Relaxed structures: Cu2HfS3

Films of Cu2HfS3 with (110) faces were cut to different thicknesses. Each has the bulk's composition, and bare surfaces. Indices refer to the conventional cell of the ordered crystal (C2/m). The in-plane lattice was held at the bulk's, and all atoms relaxed.

Cu2HfS3 (C2/m), relaxed in r2SCAN (VASP):
{"group": "C2/m", "cell": {"a": 18.257, "b": 3.718, "c": 6.573, "beta": 95.62}, "sites": [["Cu", "4i", 0.0415, 0, 0.1736], ["Cu", "4i", 0.2026, 0.5, 0.4681], ["Hf", "4i", 0.15, 0.5, 0.0455], ["S", "4i", 0.0834, 0.5, 0.348], ["S", "4i", 0.087, 0, 0.8467], ["S", "4i", 0.2433, 0, 0.2141]]}

The (110) surface of Cu2HfS3 (C2/m), 3.6 Å film, relaxed in r2SCAN (VASP):
12
Lattice="6.5789 -0.031 0 -0.8541 9.2754 0 0 0 16.0094" pbc="T T F"
S 4.212 7.697 5.962
S 1.147 5.185 6.969
Cu 5.888 0.065 7.212
Cu 3.071 6.323 7.269
Hf 5.895 6.823 7.386
S 5.37 2.145 7.512
S 0.348 8.58 8.497
Hf -0.177 3.902 8.623
Cu 2.647 4.402 8.741
Cu 0.684 1.384 8.797
S 4.571 5.54 9.041
S 1.506 3.028 10.048

The (110) surface of Cu2HfS3 (C2/m), 3.6 Å film, relaxed in PBEsol (VASP):
12
Lattice="6.4384 -0.0014 0 -0.7945 9.2011 0 0 0 16.0094" pbc="T T F"
S 4.093 7.691 5.971
S 1.165 5.094 6.95
Cu 5.749 0.091 7.228
Cu 2.999 6.33 7.314
Hf 5.796 6.78 7.353
S 5.257 2.171 7.53
S 0.387 8.498 8.48
Hf -0.152 3.889 8.657
Cu 2.645 4.34 8.695
Cu 0.689 1.377 8.782
S 4.479 5.575 9.059
S 1.55 2.978 10.039

The (110) surface of Cu2HfS3 (C2/m), 7.2 Å film, relaxed in r2SCAN (VASP):
24
Lattice="6.5789 -0.031 0 -0.8541 9.2754 0 0 0 19.6117" pbc="T T F"
S 3.779 7.861 6.168
S 0.77 5.144 6.874
Hf 5.567 6.783 7.327
Cu 2.028 7.023 7.255
S 5.341 2.061 7.578
Cu 4.072 9.141 8.028
Cu 0.683 1.199 8.294
S 0.472 8.37 8.432
Cu 2.454 4.793 8.541
Hf -0.18 3.724 8.88
S 4.537 5.547 9.078
S 1.992 2.692 9.371
S 3.723 8.774 10.241
S 1.178 5.918 10.534
Hf -0.685 7.772 10.731
Cu 3.26 6.672 11.07
S 5.242 3.096 11.18
Cu 5.885 0.991 11.318
Cu 1.643 2.324 11.583
S 1.227 0.129 12.034
Hf 0.147 4.682 12.285
Cu 3.686 4.442 12.357
S 4.944 6.322 12.738
S 1.935 3.605 13.444

The (110) surface of Cu2HfS3 (C2/m), 7.2 Å film, relaxed in PBEsol (VASP):
24
Lattice="6.4384 -0.0014 0 -0.7945 9.2011 0 0 0 19.6117" pbc="T T F"
S 3.763 7.854 6.18
S 0.858 5.036 6.902
Cu 2.074 6.922 7.247
Hf 5.521 6.709 7.318
S 5.25 2.077 7.689
Cu 4.172 9.065 8.062
Cu 0.74 1.196 8.375
S 0.541 8.286 8.405
Cu 2.463 4.782 8.611
Hf -0.086 3.7 8.981
S 4.502 5.562 9.128
S 2.092 2.657 9.408
S 3.551 8.747 10.204
S 1.141 5.842 10.484
Hf 5.73 7.704 10.631
Cu 3.18 6.622 11
Cu 5.698 1.007 11.237
S 5.103 3.118 11.207
Cu 1.472 2.339 11.55
S 1.188 0.125 11.923
Hf 0.122 4.695 12.294
Cu 3.57 4.481 12.365
S 4.786 6.367 12.71
S 1.88 3.55 13.432

The (110) surface of Cu2HfS3 (C2/m), 10.8 Å film, relaxed in r2SCAN (VASP):
36
Lattice="6.5789 -0.031 0 -0.8541 9.2754 0 0 0 23.2139" pbc="T T F"
S 3.818 7.8 6.147
S 0.837 5.075 6.907
Hf 5.608 6.69 7.269
Cu 2.07 6.964 7.256
S 5.4 2.077 7.598
Cu 4.205 9.139 7.957
Cu 0.757 1.18 8.224
S 0.459 8.321 8.376
Cu 2.479 4.769 8.597
Hf -0.098 3.654 9.017
S 4.562 5.516 9.077
S 2.096 2.612 9.34
S 3.604 8.802 10.118
Cu 2.957 6.664 10.453
Hf 5.709 7.675 10.549
S 0.941 5.778 10.665
S 5.405 2.936 11.225
Cu 1.097 2.24 11.381
Cu 5.467 0.69 11.833
S 1.16 -0.006 11.989
S 4.769 6.427 12.549
Hf 0.001 4.531 12.665
Cu 2.753 5.541 12.761
S 2.106 3.403 13.096
S 4.469 0.318 13.874
S 1.149 6.69 14.137
Hf -0.77 8.583 14.197
Cu 3.232 7.437 14.617
S 5.251 3.885 14.838
Cu 5.808 1.75 14.99
Cu 1.506 3.066 15.257
S 1.165 0.853 15.616
Hf 0.103 5.516 15.945
Cu 3.64 5.242 15.958
S 4.874 7.13 16.306
S 1.893 4.405 17.067

The (110) surface of Cu2HfS3 (C2/m), 10.8 Å film, relaxed in PBEsol (VASP):
36
Lattice="6.4384 -0.0014 0 -0.7945 9.2011 0 0 0 23.2139" pbc="T T F"
S 3.831 7.771 6.17
S 0.948 4.981 6.966
Hf 5.594 6.634 7.305
Cu 2.166 6.865 7.316
S 5.341 2.063 7.648
Cu 4.281 9.052 7.999
Cu 0.825 1.16 8.324
S 0.584 8.235 8.407
Cu 2.462 4.75 8.741
Hf -0.04 3.617 9.079
S 4.535 5.505 9.123
S 2.157 2.576 9.435
S 3.533 8.79 10.105
Cu 2.981 6.645 10.504
Hf 5.64 7.659 10.519
S 0.98 5.719 10.695
S 5.254 2.94 11.235
Cu 1.066 2.225 11.408
Cu 5.372 0.712 11.806
S 0.389 9.198 11.979
S 4.663 6.419 12.518
Hf 0.003 4.479 12.695
Cu 2.662 5.493 12.71
S 2.111 3.349 13.109
S 4.281 0.362 13.779
S 1.109 6.633 14.091
Hf 5.683 8.521 14.135
Cu 3.181 7.388 14.473
S 5.06 3.904 14.807
Cu 5.613 1.778 14.89
Cu 1.362 3.086 15.215
S 1.096 0.874 15.566
Cu 3.477 5.273 15.898
Hf 0.049 5.504 15.909
S 4.695 7.158 16.248
S 1.812 4.367 17.044
